Relaxed structures: Th5Sb3

Hydrostatic pressure was applied to Th5Sb3. The atoms and the lattice relaxed at each pressure.

Th5Sb3 (P63/mcm), relaxed in r2SCAN+D3(BJ)-ATM:
{"group": "P6_3/mcm", "cell": {"a": 9.365, "c": 6.408}, "sites": [["Sb", "6g", 0, 0.3833, 0.75], ["Th", "4d", "1/3", "2/3", 0], ["Th", "6g", 0, 0.2607, 0.25]]}

Th5Sb3 (P63/mcm), at 2 GPa, relaxed in r2SCAN:
{"group": "P6_3/mcm", "cell": {"a": 9.331, "c": 6.377}, "sites": [["Sb", "6g", 0, 0.3839, 0.75], ["Th", "4d", "1/3", "2/3", 0], ["Th", "6g", 0, 0.2594, 0.25]]}

Th5Sb3 (P63/mcm), at 2 GPa, relaxed in PBEsol:
{"group": "P6_3/mcm", "cell": {"a": 9.193, "c": 6.292}, "sites": [["Sb", "6g", 0, 0.3876, 0.75], ["Th", "4d", "1/3", "2/3", 0], ["Th", "6g", 0, 0.2547, 0.25]]}

Th5Sb3 (P63/mcm), at 2 GPa, relaxed in r2SCAN+D3(BJ)-ATM:
{"group": "P6_3/mcm", "cell": {"a": 9.293, "c": 6.353}, "sites": [["Sb", "6g", 0, 0.3849, 0.75], ["Th", "4d", "1/3", "2/3", 0], ["Th", "6g", 0, 0.2578, 0.25]]}

Th5Sb3 (P63/mcm), at 4 GPa, relaxed in r2SCAN:
{"group": "P6_3/mcm", "cell": {"a": 9.264, "c": 6.328}, "sites": [["Sb", "6g", 0, 0.3855, 0.75], ["Th", "4d", "1/3", "2/3", 0], ["Th", "6g", 0, 0.2568, 0.25]]}

Th5Sb3 (P63/mcm), at 4 GPa, relaxed in PBEsol:
{"group": "P6_3/mcm", "cell": {"a": 9.133, "c": 6.244}, "sites": [["Sb", "6g", 0, 0.3887, 0.75], ["Th", "4d", "1/3", "2/3", 0], ["Th", "6g", 0, 0.2526, 0.25]]}

Th5Sb3 (P63/mcm), at 4 GPa, relaxed in r2SCAN+D3(BJ)-ATM:
{"group": "P6_3/mcm", "cell": {"a": 9.229, "c": 6.305}, "sites": [["Sb", "6g", 0, 0.3863, 0.75], ["Th", "4d", "1/3", "2/3", 0], ["Th", "6g", 0, 0.2554, 0.25]]}

Th5Sb3 (P63/mcm), at 8 GPa, relaxed in r2SCAN:
{"group": "P6_3/mcm", "cell": {"a": 9.148, "c": 6.241}, "sites": [["Sb", "6g", 0, 0.3879, 0.75], ["Th", "4d", "1/3", "2/3", 0], ["Th", "6g", 0, 0.2526, 0.25]]}

Th5Sb3 (P63/mcm), at 8 GPa, relaxed in PBEsol:
{"group": "P6_3/mcm", "cell": {"a": 9.027, "c": 6.16}, "sites": [["Sb", "6g", 0, 0.3905, 0.75], ["Th", "4d", "1/3", "2/3", 0], ["Th", "6g", 0, 0.2494, 0.25]]}

Th5Sb3 (P63/mcm), at 8 GPa, relaxed in r2SCAN+D3(BJ)-ATM:
{"group": "P6_3/mcm", "cell": {"a": 9.118, "c": 6.219}, "sites": [["Sb", "6g", 0, 0.3885, 0.75], ["Th", "4d", "1/3", "2/3", 0], ["Th", "6g", 0, 0.2516, 0.25]]}
